Relaxed structures: SiC

In SiC, one Si atom in 16 was replaced by B, Al or In. All runs used one cell of 32 atoms, in which the atoms and the lattice relaxed.

B substituting for Si in SiC (F-43m), 1 in 16, relaxed in PBEsol (VASP):
{"group": "I-43m", "cell": {"a": 8.657}, "sites": [["B", "2a", 0, 0, 0], ["C", "8c", 0.1161, 0.1161, 0.8839], ["C", "24g", 0.1247, 0.3739, 0.6261], ["Si", "6b", 0, 0, 0.5], ["Si", "24g", 0.0003, 0.2467, 0.7533]]}
